Relaxed structures: SrMgIn3

In SrMgIn3, a fraction x of the Sr atoms was replaced by Ba. Every composition used one cell of 10 atoms with 2 of these sites, and the atoms and the lattice relaxed.

SrMgIn3 (F222), relaxed in r2SCAN (our DFT code):
{"group": "F222", "cell": {"a": 6.643, "b": 6.645, "c": 12.657}, "sites": [["In", "4c", 0.25, 0.25, 0.25], ["In", "8g", 0, 0, 0.389], ["Mg", "4d", 0.25, 0.25, 0.75], ["Sr", "4a", 0, 0, 0]]}

SrMgIn3 (F222), relaxed in PBEsol (our DFT code):
{"group": "F222", "cell": {"a": 6.572, "b": 6.574, "c": 12.604}, "sites": [["In", "4c", 0.25, 0.25, 0.25], ["In", "8g", 0, 0, 0.3896], ["Mg", "4d", 0.25, 0.25, 0.75], ["Sr", "4a", 0, 0, 0]]}

SrMgIn3 (F222), relaxed in r2SCAN+D3(BJ) (our DFT code):
{"group": "F222", "cell": {"a": 6.593, "b": 6.595, "c": 12.587}, "sites": [["In", "4c", 0.25, 0.25, 0.25], ["In", "8g", 0, 0, 0.3892], ["Mg", "4d", 0.25, 0.25, 0.75], ["Sr", "4a", 0, 0, 0]]}

SrMgIn3 (F222), relaxed in HSE06 (our DFT code):
{"group": "F222", "cell": {"a": 6.659, "b": 6.66, "c": 12.683}, "sites": [["In", "4c", 0.25, 0.25, 0.25], ["In", "8g", 0, 0, 0.3892], ["Mg", "4d", 0.25, 0.25, 0.75], ["Sr", "4a", 0, 0, 0]]}

SrMgIn3 (started in F222), relaxed in BLYP (SIESTA):
{"group": "I-4m2", "cell": {"a": 4.841, "c": 13.162}, "sites": [["In", "2c", 0, 0.5, 0.25], ["In", "4e", 0, 0, 0.389], ["Mg", "2d", 0, 0.5, 0.75], ["Sr", "2a", 0, 0, 0]]}

BaSrMg2In6 (C222), relaxed in PBEsol (our DFT code):
{"group": "C222", "cell": {"a": 6.66, "b": 12.576, "c": 6.66}, "sites": [["Ba", "2a", 0, 0, 0], ["In", "4g", 0, 0.3885, 0], ["In", "4h", 0, 0.1121, 0.5], ["In", "4k", 0.25, 0.25, 0.7514], ["Mg", "4k", 0.25, 0.25, 0.2503], ["Sr", "2c", 0, 0.5, 0.5]]}

BaSrMg2In6 (C222), relaxed in MS0 (VASP):
{"group": "C222", "cell": {"a": 6.733, "b": 12.623, "c": 6.708}, "sites": [["Ba", "2a", 0, 0, 0], ["In", "4g", 0, 0.3878, 0], ["In", "4h", 0, 0.1128, 0.5], ["In", "4k", 0.25, 0.25, 0.7521], ["Mg", "4k", 0.25, 0.25, 0.2509], ["Sr", "2c", 0, 0.5, 0.5]]}

BaSrMg2In6 (C222), relaxed in r2SCAN+D3(BJ) (our DFT code):
{"group": "C222", "cell": {"a": 6.688, "b": 12.583, "c": 6.691}, "sites": [["Ba", "2a", 0, 0, 0], ["In", "4g", 0, 0.3879, 0], ["In", "4h", 0, 0.1125, 0.5], ["In", "4k", 0.25, 0.25, 0.7512], ["Mg", "4k", 0.25, 0.25, 0.2506], ["Sr", "2c", 0, 0.5, 0.5]]}

BaSrMg2In6 (C222), relaxed in HSE06 (our DFT code):
{"group": "C222", "cell": {"a": 6.746, "b": 12.679, "c": 6.748}, "sites": [["Ba", "2a", 0, 0, 0], ["In", "4g", 0, 0.3881, 0], ["In", "4h", 0, 0.1125, 0.5], ["In", "4k", 0.25, 0.25, 0.7514], ["Mg", "4k", 0.25, 0.25, 0.2503], ["Sr", "2c", 0, 0.5, 0.5]]}

BaSrMg2In6 (C222), relaxed in BLYP (SIESTA):
{"group": "C222", "cell": {"a": 6.948, "b": 13.148, "c": 6.949}, "sites": [["Ba", "2a", 0, 0, 0], ["In", "4g", 0, 0.3876, 0], ["In", "4h", 0, 0.113, 0.5], ["In", "4k", 0.25, 0.25, 0.7512], ["Mg", "4k", 0.25, 0.25, 0.2506], ["Sr", "2c", 0, 0.5, 0.5]]}

BaMgIn3 (started in I-4m2), relaxed in PBEsol (our DFT code):
{"group": "F222", "cell": {"a": 6.748, "b": 6.75, "c": 12.528}, "sites": [["Ba", "4a", 0, 0, 0], ["In", "4d", 0.25, 0.25, 0.75], ["In", "8g", 0, 0, 0.3868], ["Mg", "4c", 0.25, 0.25, 0.25]]}

BaMgIn3 (started in I-4m2), relaxed in MS0 (VASP):
{"group": "F222", "cell": {"a": 6.82, "b": 6.821, "c": 12.564}, "sites": [["Ba", "4a", 0, 0, 0], ["In", "4d", 0.25, 0.25, 0.75], ["In", "8g", 0, 0, 0.3859], ["Mg", "4c", 0.25, 0.25, 0.25]]}

BaMgIn3 (I-4m2), relaxed in r2SCAN+D3(BJ) (our DFT code):
{"group": "I-4m2", "cell": {"a": 4.798, "c": 12.557}, "sites": [["Ba", "2a", 0, 0, 0], ["In", "2c", 0, 0.5, 0.25], ["In", "4e", 0, 0, 0.3862], ["Mg", "2d", 0, 0.5, 0.75]]}
